Relaxed structures: HfFeIrGa

Films of HfFeIrGa with (110) faces were cut to different thicknesses. Each has the bulk's composition, and bare surfaces. The in-plane lattice was held at the bulk's, and all atoms relaxed.

The (110) surface of HfFeIrGa (F-43m), 4.3 Å film, spin-polarized, relaxed in r2SCAN:
8
Lattice="6.1488 0 0 0 4.3478 0 0 0 15.1634" pbc="T T F"
Hf 3.028 2.174 6.378
Ga 6.142 2.174 6.405
Fe 4.827 0 6.529
Ir 1.376 0 6.66
Ir 4.451 2.174 8.503
Fe 1.752 2.174 8.634
Ga 3.067 0 8.758
Hf 6.102 0 8.785

The (110) surface of HfFeIrGa (F-43m), 4.3 Å film, spin-polarized, relaxed in PBEsol:
8
Lattice="6.1192 0 0 0 4.3269 0 0 0 15.1634" pbc="T T F"
Hf 3.029 2.163 6.346
Ga 6.089 2.163 6.4
Ir 1.352 0 6.668
Fe 4.828 0 6.705
Fe 1.768 2.163 8.459
Ir 4.412 2.163 8.496
Ga 3.029 0 8.763
Hf 6.089 0 8.817

The (110) surface of HfFeIrGa (F-43m), 6.5 Å film, spin-polarized, relaxed in r2SCAN:
12
Lattice="6.1488 0 0 0 4.3478 0 0 0 17.3268" pbc="T T F"
Fe 4.774 0 6.406
Ga 0.01 2.174 6.365
Hf 3.043 2.174 6.434
Ir 1.451 0 6.545
Ga 3.026 0 8.663
Hf 6.125 0 8.663
Fe 1.591 2.174 8.663
Ir 4.518 2.174 8.663
Ir 1.451 0 10.782
Fe 4.774 0 10.921
Hf 3.043 2.174 10.893
Ga 0.01 2.174 10.962

The (110) surface of HfFeIrGa (F-43m), 6.5 Å film, spin-polarized, relaxed in PBEsol:
12
Lattice="6.1192 0 0 0 4.3269 0 0 0 17.3268" pbc="T T F"
Hf 3.04 2.163 6.447
Ga 6.113 2.163 6.367
Fe 4.724 0 6.536
Ir 1.437 0 6.571
Ga 3.024 0 8.663
Hf 6.109 0 8.663
Fe 1.61 2.163 8.663
Ir 4.525 2.163 8.663
Ir 1.437 0 10.756
Fe 4.724 0 10.791
Hf 3.04 2.163 10.88
Ga 6.113 2.163 10.96

The (110) surface of HfFeIrGa (F-43m), 8.7 Å film, spin-polarized, relaxed in r2SCAN:
16
Lattice="6.1488 0 0 0 4.3478 0 0 0 19.4902" pbc="T T F"
Ga 0.028 2.174 6.32
Hf 2.983 2.174 6.384
Fe 4.779 0 6.477
Ir 1.433 0 6.556
Ir 4.586 2.174 8.531
Ga 3.044 0 8.635
Fe 1.575 2.174 8.584
Hf 0.019 0 8.736
Hf 3.093 2.174 10.754
Fe 4.649 0 10.906
Ga 6.118 2.174 10.855
Ir 1.511 0 10.959
Ir 4.508 2.174 12.934
Fe 1.704 2.174 13.013
Hf 6.057 0 13.106
Ga 3.102 0 13.17

The (110) surface of HfFeIrGa (F-43m), 8.7 Å film, spin-polarized, relaxed in PBEsol:
16
Lattice="6.1192 0 0 0 4.3269 0 0 0 19.4902" pbc="T T F"
Ga 6.105 2.163 6.323
Hf 3.018 2.163 6.411
Ir 1.394 0 6.595
Fe 4.753 0 6.604
Ga 3.038 0 8.616
Fe 1.582 2.163 8.575
Ir 4.575 2.163 8.582
Hf 0.01 0 8.75
Hf 3.07 2.163 10.74
Ir 1.516 0 10.909
Fe 4.642 0 10.915
Ga 6.098 2.163 10.874
Fe 1.693 2.163 12.886
Ir 4.454 2.163 12.895
Hf 6.078 0 13.08
Ga 3.045 0 13.167
